Relaxed structures from a DFT study of F on O's site in HfO2 (P42/nmc)

They can include metastable forms and reference structures, such as a clean host or a free molecule. Learned potentials proposed many of the starting structures, and made any amorphous part.

A periodic cell (FHf20O39, charge -3), relaxed in HSE06:
60
Lattice="3.5764 7.1528 -5.2019 3.5764 7.1528 5.2019 7.1528 -3.5764 -5.2019" pbc="T T T"
O 9.644 2.682 -8.017
O 7.777 4.301 -7.726
Hf 9.541 4.488 -6.625
Hf 6.241 4.786 -6.378
Hf 9.838 7.765 -6.388
O 5.848 2.792 -5.879
O 9.944 2.792 -5.376
O 13.429 9.867 -5.438
O 10.079 6.037 -5.297
O 5.971 6.542 -5.292
O 7.791 1.239 -5.116
O 8.143 8.162 -5.055
O 7.928 4.422 -5.035
O 4.414 4.583 -4.958
O 11.74 7.922 -4.973
F 4.165 8.175 -4.47
Hf 4.559 2.653 -4.113
Hf 11.534 9.817 -4.078
Hf 8.075 -0.449 -3.997
Hf 8.027 6.303 -3.991
Hf 8.334 2.737 -3.779
Hf 7.739 9.838 -3.762
Hf 4.393 6.228 -3.687
Hf 11.694 6.188 -3.707
O 6.323 3.092 -3.242
O 9.744 9.438 -3.249
O 6.297 6.127 -2.874
O 9.77 6.334 -2.862
O 6.361 -0.997 -2.784
O 2.873 2.693 -2.805
O 10.084 2.913 -2.712
O 5.997 9.672 -2.667
O 4.741 1.068 -2.552
O 7.98 1.041 -2.413
O 8.176 4.5 -2.4
O 7.866 8.011 -2.427
O 8.103 11.547 -2.421
O 4.386 4.644 -2.303
O 11.666 7.901 -2.313
O 4.369 7.656 -1.978
Hf 6.273 4.392 -1.476
Hf 9.763 8.115 -1.472
Hf 2.972 0.912 -1.437
Hf 6.271 11.635 -1.274
Hf 2.648 4.483 -1.186
Hf 9.84 4.557 -1.233
Hf 6.161 7.981 -1.143
O 6.674 2.594 -0.643
O 6.284 6.093 -0.217
O 9.942 6.382 -0.217
O 6.383 9.846 -0.25
O 2.53 2.603 -0.146
O 4.679 4.203 0.095
O 8.203 4.538 0.245
O 8.018 7.946 0.19
O 4.872 7.954 0.649
Hf 4.472 5.973 1.17
Hf 8.052 6.249 1.382
O 6.186 6.378 2.423
O 4.561 8.433 3.277

A periodic cell (FHf20O39, charge +1), relaxed in DD-RSH-CAM:
60
Lattice="3.5764 7.1528 -5.2019 3.5764 7.1528 5.2019 7.1528 -3.5764 -5.2019" pbc="T T T"
O 9.808 2.668 -8.062
O 8.05 4.491 -7.573
Hf 6.272 4.499 -6.505
Hf 9.846 4.487 -6.506
O 6.256 2.683 -5.502
O 9.819 2.706 -5.473
O 6.163 6.303 -5.474
O 9.85 6.28 -5.471
O 13.517 9.866 -5.466
O 8.001 4.524 -4.978
O 8.027 8.062 -4.988
O 8.051 0.946 -4.931
O 4.464 4.419 -4.931
O 11.668 8.062 -4.942
Hf 4.485 2.601 -3.946
Hf 8.035 2.761 -3.945
Hf 8.032 6.3 -3.918
Hf 11.635 6.267 -3.887
Hf 8.058 9.826 -3.906
Hf 11.617 9.839 -3.905
Hf 8.069 -0.755 -3.845
Hf 4.451 6.123 -3.841
O 6.264 -0.89 -2.869
O 2.715 2.656 -2.874
O 6.26 2.683 -2.888
O 9.807 2.708 -2.874
O 9.814 6.233 -2.883
O 6.258 6.256 -2.87
O 6.288 9.848 -2.858
O 9.836 9.837 -2.886
O 4.51 0.896 -2.385
O 8.013 4.465 -2.385
O 8.049 8.03 -2.37
O 8.067 0.842 -2.342
O 4.454 4.522 -2.341
O 4.472 8.046 -2.3
O 11.614 8.002 -2.339
O 8.058 11.665 -2.339
Hf 2.756 0.904 -1.37
Hf 9.767 4.46 -1.369
Hf 6.278 0.896 -1.308
Hf 2.648 4.471 -1.274
Hf 6.243 4.467 -1.309
Hf 6.252 8.026 -1.304
Hf 9.831 8.019 -1.301
Hf 6.292 11.621 -1.273
O 2.573 2.65 -0.264
O 6.261 2.683 -0.279
O 6.242 6.235 -0.269
O 9.929 6.214 -0.271
O 6.28 9.81 -0.271
O 8.067 4.455 0.213
O 8.091 7.991 0.222
O 4.422 4.452 0.26
O 4.47 8.05 0.317
F 0.889 0.894 0.428
Hf 8.062 6.217 1.287
Hf 4.46 6.252 1.307
O 6.278 6.285 2.319
O 4.472 8.049 2.968

A periodic cell (FHf20O39, net moment 1 μB), relaxed in DD-RSH-CAM:
60
Lattice="3.5764 7.1528 -5.2019 3.5764 7.1528 5.2019 7.1528 -3.5764 -5.2019" pbc="T T T"
O 9.598 2.491 -7.916
O 8.024 4.566 -7.636
Hf 9.822 4.455 -6.496
Hf 6.306 4.326 -6.446
O 6.551 6.219 -5.76
O 6.236 2.529 -5.463
O 9.904 2.72 -5.429
O 9.757 6.206 -5.445
O 13.406 9.868 -5.376
O 8.029 4.348 -5.021
O 4.551 4.494 -4.994
O 8.118 8.069 -5.001
F 4.74 7.82 -4.917
O 8.282 0.855 -4.675
O 11.44 8.08 -4.701
Hf 7.957 6.212 -4.072
Hf 8.084 -1.027 -3.963
Hf 4.489 2.619 -3.957
Hf 11.582 10.033 -4.017
Hf 8.033 9.801 -3.933
Hf 4.717 -0.906 -3.831
Hf 8.097 2.655 -3.785
Hf 4.227 6.107 -3.712
Hf 11.578 6.29 -3.735
O 6.187 6.017 -3.123
O 2.734 2.566 -2.915
O 6.231 2.823 -2.923
O 9.952 2.757 -2.825
O 9.688 6.23 -2.841
O 9.86 9.748 -2.835
O 6.218 9.932 -2.814
O 6.466 -0.707 -2.737
O 4.636 0.936 -2.434
O 8.051 4.418 -2.428
O 4.332 4.462 -2.358
O 4.464 7.929 -2.397
O 7.894 8.027 -2.44
O 8.174 11.678 -2.394
O 8.118 1.25 -2.067
O 11.557 7.688 -2.058
Hf 2.817 0.856 -1.508
Hf 6.22 4.486 -1.453
Hf 9.75 4.471 -1.389
Hf 9.67 7.963 -1.402
Hf 6.417 11.685 -1.353
Hf 6.336 0.889 -1.169
Hf 6.192 8.147 -1.241
Hf 2.606 4.439 -1.149
O 5.901 6.273 -0.546
O 6.238 2.77 -0.253
O 6.314 9.934 -0.26
O 2.645 2.536 -0.244
O 9.984 6.226 -0.202
O 7.911 4.632 0.081
O 7.992 7.941 0.145
O 4.344 4.409 0.269
O 4.474 8.157 0.265
Hf 4.536 6.262 1.163
O 6.339 6.527 2.045
O 4.452 8.165 2.989

A periodic cell (FHf20O39, charge -1), relaxed in DD-RSH-CAM:
60
Lattice="3.5764 7.1528 -5.2019 3.5764 7.1528 5.2019 7.1528 -3.5764 -5.2019" pbc="T T T"
O 9.554 2.452 -7.873
O 7.966 4.578 -7.653
Hf 9.801 4.452 -6.621
Hf 6.287 4.307 -6.427
O 6.615 6.208 -5.811
O 6.204 2.508 -5.461
O 9.913 2.754 -5.432
O 9.767 6.16 -5.442
O 13.381 9.825 -5.383
O 7.999 4.315 -5.032
O 4.567 4.53 -5.014
O 8.142 8.05 -4.989
F 4.85 7.76 -4.933
O 11.395 8.083 -4.653
O 8.311 0.838 -4.625
Hf 7.95 6.17 -4.09
Hf 8.046 -1.115 -3.966
Hf 11.602 10.086 -4.023
Hf 4.485 2.638 -3.95
Hf 8.023 9.799 -3.941
Hf 4.764 -0.923 -3.835
Hf 8.124 2.645 -3.769
Hf 4.171 6.146 -3.709
Hf 11.551 6.293 -3.706
O 6.172 5.971 -3.173
O 6.24 2.864 -2.952
O 2.723 2.529 -2.93
O 9.979 2.755 -2.822
O 9.668 6.241 -2.832
O 9.866 9.735 -2.833
O 6.193 9.941 -2.805
O 6.499 -0.671 -2.692
O 4.665 0.957 -2.432
O 4.3 4.446 -2.373
O 8.071 4.422 -2.429
O 4.513 7.914 -2.383
O 7.867 8.042 -2.447
O 8.189 11.661 -2.422
O 8.115 1.316 -2.014
O 11.553 7.652 -2.013
Hf 2.831 0.855 -1.528
Hf 6.212 4.49 -1.492
Hf 9.647 7.974 -1.427
Hf 6.433 11.684 -1.387
Hf 9.739 4.476 -1.328
Hf 6.202 8.175 -1.201
Hf 6.347 0.874 -1.121
Hf 2.596 4.451 -1.109
O 5.865 6.272 -0.59
O 6.215 2.787 -0.255
O 6.351 9.973 -0.254
O 2.67 2.523 -0.238
O 9.986 6.279 -0.206
O 7.869 4.667 0.043
O 7.976 7.932 0.142
O 4.324 4.417 0.269
O 4.548 8.179 0.299
Hf 4.552 6.279 1.139
O 6.349 6.556 2.013
O 4.437 8.179 3.036

A periodic cell (FHf20O39, charge -3), relaxed in DD-RSH-CAM:
60
Lattice="3.5764 7.1528 -5.2019 3.5764 7.1528 5.2019 7.1528 -3.5764 -5.2019" pbc="T T T"
O 9.85 2.514 -8.016
O 8.225 4.458 -7.583
Hf 6.421 4.511 -6.614
Hf 9.921 4.288 -6.43
O 10.222 6.217 -5.814
O 9.832 2.518 -5.455
O 13.426 9.947 -5.547
O 6.348 2.812 -5.433
O 6.166 6.154 -5.379
O 7.987 0.808 -5.017
O 8.183 4.524 -5.005
O 8.242 7.808 -5.035
O 11.806 8.066 -4.896
O 4.225 4.51 -4.693
F 6.633 -2.528 -4.135
Hf 11.573 6.201 -4.087
Hf 8.224 -1.088 -4.02
Hf 4.429 6.516 -4.041
Hf 8.03 9.61 -4.01
Hf 8.071 2.638 -3.869
Hf 11.605 9.83 -3.916
Hf 7.827 6.174 -3.797
Hf 4.372 2.752 -3.713
O 6.331 -0.401 -3.154
O 9.809 5.999 -3.165
O 9.889 2.905 -2.998
O 6.258 2.694 -2.887
O 2.499 2.798 -2.877
O 6.063 6.074 -2.753
O 9.762 9.94 -2.804
O 6.358 10.02 -2.809
O 8.039 7.959 -2.415
O 4.501 8.098 -2.352
O 11.403 8.083 -2.398
O 4.38 1.09 -2.3
O 8.17 1.213 -2.277
O 7.973 4.459 -2.346
O 8.094 11.962 -2.072
O 4.398 4.137 -2.022
Hf 6.253 0.868 -1.485
Hf 9.94 4.501 -1.519
Hf 2.478 4.402 -1.42
Hf 6.253 8.021 -1.321
Hf 6.219 4.407 -1.179
Hf 9.76 8.198 -1.205
Hf 6.298 11.618 -1.182
Hf 2.629 0.867 -1.095
O 9.489 6.292 -0.592
O 6.196 9.759 -0.277
O 6.292 2.534 -0.231
O 2.873 2.735 -0.21
O 6.332 6.311 -0.246
O 4.474 7.91 0.21
O 7.814 4.426 0.301
O 8.066 8.174 0.251
O 4.774 4.404 0.541
Hf 8.17 6.267 1.15
Hf 4.618 6.196 1.415
O 6.462 6.197 2.367
O 4.621 7.932 2.791

A periodic cell (FHf20O39, net moment 1 μB), relaxed in DD-RSH-CAM:
60
Lattice="3.5764 7.1528 -5.2019 3.5764 7.1528 5.2019 7.1528 -3.5764 -5.2019" pbc="T T T"
O 9.874 2.646 -8.062
O 8.075 4.487 -7.588
Hf 6.297 4.481 -6.524
Hf 9.871 4.502 -6.508
O 6.283 2.692 -5.485
O 9.823 2.693 -5.487
O 6.165 6.279 -5.464
O 9.887 6.285 -5.481
O 13.449 9.881 -5.488
O 8.101 4.523 -5.032
O 8.005 8.047 -4.957
O 8.046 0.943 -4.926
O 11.624 8.102 -4.933
Hf 8.008 2.769 -3.966
Hf 4.523 2.661 -3.904
Hf 4.568 6.012 -3.894
Hf 7.978 6.257 -3.915
Hf 11.624 6.286 -3.93
Hf 8.116 9.818 -3.891
Hf 11.707 9.875 -3.915
Hf 8.079 -0.789 -3.812
O 6.238 -0.879 -2.893
O 2.705 2.611 -2.901
O 6.285 2.566 -2.851
O 9.782 2.692 -2.892
O 9.786 6.233 -2.894
O 6.331 9.914 -2.889
O 9.896 9.865 -2.882
O 6.262 6.43 -2.782
O 4.497 0.873 -2.356
O 4.455 4.436 -2.356
O 7.982 4.47 -2.414
O 8.088 11.682 -2.36
O 8.055 0.798 -2.331
O 11.627 7.98 -2.338
O 8.082 8.122 -2.334
O 4.49 8.211 -2.268
Hf 2.742 0.916 -1.372
Hf 9.745 4.466 -1.381
Hf 6.287 0.903 -1.307
Hf 2.649 4.474 -1.267
Hf 6.233 4.472 -1.308
Hf 6.264 8.04 -1.288
Hf 9.852 8.011 -1.302
Hf 6.291 11.611 -1.313
O 2.548 2.647 -0.285
O 6.218 2.7 -0.281
O 9.937 6.21 -0.284
O 6.145 9.818 -0.289
O 6.223 6.239 -0.246
O 4.409 4.449 0.244
O 8.05 4.482 0.196
O 8.08 8.027 0.243
O 7.875 11.516 0.164
O 4.432 8.022 0.345
F 0.929 0.857 0.45
Hf 4.454 6.229 1.319
Hf 8.048 6.249 1.298
O 6.279 6.285 2.333
O 4.451 8.016 2.991

A periodic cell (FHf20O39, charge -1), relaxed in DD-RSH-CAM:
60
Lattice="3.5764 7.1528 -5.2019 3.5764 7.1528 5.2019 7.1528 -3.5764 -5.2019" pbc="T T T"
O 9.984 2.78 -8.051
O 8.094 4.415 -7.602
O 8.1 1.133 -7.295
Hf 6.225 4.552 -6.691
Hf 9.875 4.475 -6.53
O 5.961 6.347 -5.743
O 6.303 2.798 -5.493
O 13.655 9.876 -5.528
O 9.714 2.613 -5.439
O 9.94 6.346 -5.405
O 8.039 4.651 -5.072
O 7.949 7.981 -5.066
O 4.417 4.331 -4.956
O 7.692 0.941 -4.637
O 12.051 8.013 -4.633
Hf 7.974 2.863 -4.078
Hf 4.523 6.14 -4.053
Hf 8.076 9.805 -4.054
Hf 11.656 6.119 -3.982
Hf 8.18 6.313 -3.855
Hf 4.465 2.6 -3.843
Hf 11.64 9.794 -3.743
Hf 8.094 -0.755 -3.624
O 6.291 6.67 -3.195
O 9.641 2.782 -2.862
O 9.765 10.014 -2.905
O 6.168 -0.905 -2.844
O 6.303 2.564 -2.822
O 2.649 2.775 -2.802
O 9.94 6.198 -2.834
O 6.413 9.838 -2.806
O 4.291 0.701 -2.552
O 7.908 4.571 -2.478
O 4.665 4.672 -2.502
O 8.238 8.036 -2.435
O 7.916 11.773 -2.331
O 4.512 8.282 -2.226
O 8.03 0.644 -2.046
Hf 6.406 7.974 -1.464
Hf 6.025 0.882 -1.42
Hf 2.928 4.439 -1.382
Hf 9.7 4.428 -1.401
Hf 2.746 1.133 -1.281
Hf 6.225 4.186 -1.213
Hf 9.917 8.039 -1.144
Hf 6.257 11.514 -1.119
O 6.525 6.179 -0.572
O 9.783 6.16 -0.299
O 6.258 9.644 -0.188
O 6.478 2.441 -0.113
O 2.429 2.819 -0.105
O 8.098 4.303 0.149
O 4.552 4.525 0.201
O 8.16 8.056 0.197
O 4.367 7.91 0.28
F 0.88 0.998 0.425
Hf 8.036 6.171 1.123
Hf 4.311 6.216 1.424
O 6.23 5.954 2.016
O 4.514 7.991 2.893

A periodic cell (FHf20O39, charge -2, net moment 1 μB), relaxed in DD-RSH-CAM:
60
Lattice="3.5764 7.1528 -5.2019 3.5764 7.1528 5.2019 7.1528 -3.5764 -5.2019" pbc="T T T"
O 9.535 2.443 -7.88
O 7.957 4.579 -7.661
Hf 9.803 4.452 -6.568
Hf 6.272 4.216 -6.407
O 6.617 6.173 -5.844
O 9.921 2.721 -5.452
O 9.743 6.192 -5.468
O 6.436 2.431 -5.366
O 13.388 9.808 -5.382
O 8.052 4.322 -5.038
O 4.568 4.494 -5.019
O 8.134 8.069 -5.012
F 4.843 7.732 -4.945
O 8.406 0.8 -4.563
O 11.291 8.123 -4.592
Hf 7.946 6.19 -4.091
Hf 8.049 -1.14 -3.978
Hf 4.49 2.637 -3.961
Hf 11.606 10.112 -4.034
Hf 8.024 9.793 -3.923
Hf 4.784 -0.914 -3.826
Hf 8.091 2.627 -3.783
Hf 4.151 6.146 -3.702
Hf 11.597 6.312 -3.723
O 6.148 5.897 -3.23
O 2.756 2.555 -2.89
O 6.216 2.841 -2.915
O 9.974 2.793 -2.835
O 9.681 6.209 -2.843
O 9.858 9.734 -2.807
O 6.208 9.932 -2.771
O 6.524 -0.661 -2.701
O 7.813 7.887 -2.517
O 8.248 11.822 -2.472
O 4.676 0.936 -2.446
O 8.051 4.412 -2.436
O 4.292 4.461 -2.367
O 4.525 7.913 -2.394
O 8.147 1.327 -1.98
O 11.532 7.639 -1.984
Hf 2.846 0.82 -1.532
Hf 6.202 4.522 -1.495
Hf 9.744 4.482 -1.371
Hf 9.59 7.997 -1.45
Hf 6.505 11.66 -1.404
Hf 6.21 8.259 -1.185
Hf 6.368 0.907 -1.125
Hf 2.581 4.415 -1.109
O 5.859 6.31 -0.624
O 2.662 2.491 -0.218
O 6.219 2.816 -0.241
O 9.98 6.303 -0.2
O 6.098 10.039 -0.151
O 7.876 4.692 0.03
O 7.963 7.969 0.125
O 4.328 4.396 0.263
O 4.468 8.171 0.283
Hf 4.551 6.266 1.133
O 6.369 6.631 1.952
O 4.46 8.194 3.036

A periodic cell (FHf20O39, charge -3), relaxed in DD-RSH-CAM:
60
Lattice="3.5764 7.1528 -5.2019 3.5764 7.1528 5.2019 7.1528 -3.5764 -5.2019" pbc="T T T"
O 9.651 2.685 -8.023
O 7.788 4.3 -7.72
Hf 9.551 4.491 -6.623
Hf 6.244 4.777 -6.382
Hf 9.834 7.775 -6.392
O 5.851 2.787 -5.872
O 9.938 2.791 -5.38
O 13.427 9.867 -5.442
O 10.08 6.048 -5.304
O 5.97 6.532 -5.298
O 7.79 1.226 -5.109
O 8.137 8.159 -5.051
O 7.933 4.424 -5.031
O 4.414 4.579 -4.954
O 11.741 7.928 -4.969
F 4.168 8.169 -4.472
Hf 4.555 2.653 -4.11
Hf 11.538 9.82 -4.075
Hf 8.079 -0.46 -3.995
Hf 8.027 6.302 -3.987
Hf 8.322 2.733 -3.782
Hf 7.75 9.841 -3.765
Hf 4.396 6.226 -3.689
Hf 11.69 6.192 -3.709
O 6.317 3.089 -3.236
O 9.751 9.441 -3.243
O 6.297 6.126 -2.877
O 9.77 6.334 -2.864
O 6.358 -0.992 -2.788
O 2.866 2.689 -2.81
O 10.072 2.916 -2.72
O 6.009 9.669 -2.674
O 4.73 1.07 -2.546
O 7.982 1.032 -2.412
O 8.171 4.497 -2.395
O 7.873 8.012 -2.422
O 8.101 11.553 -2.417
O 4.385 4.647 -2.3
O 11.667 7.899 -2.308
O 4.375 7.659 -1.983
Hf 6.27 4.397 -1.474
Hf 9.767 8.111 -1.468
Hf 2.963 0.908 -1.435
Hf 6.271 11.635 -1.273
Hf 2.649 4.483 -1.188
Hf 9.836 4.554 -1.235
Hf 6.166 7.984 -1.145
O 6.671 2.599 -0.637
O 6.385 9.848 -0.254
O 6.281 6.099 -0.222
O 9.943 6.375 -0.222
O 2.535 2.604 -0.15
O 4.681 4.214 0.101
O 8.204 4.538 0.249
O 8.016 7.947 0.196
O 4.869 7.96 0.643
Hf 4.468 5.983 1.173
Hf 8.052 6.249 1.382
O 6.188 6.372 2.419
O 4.556 8.428 3.271
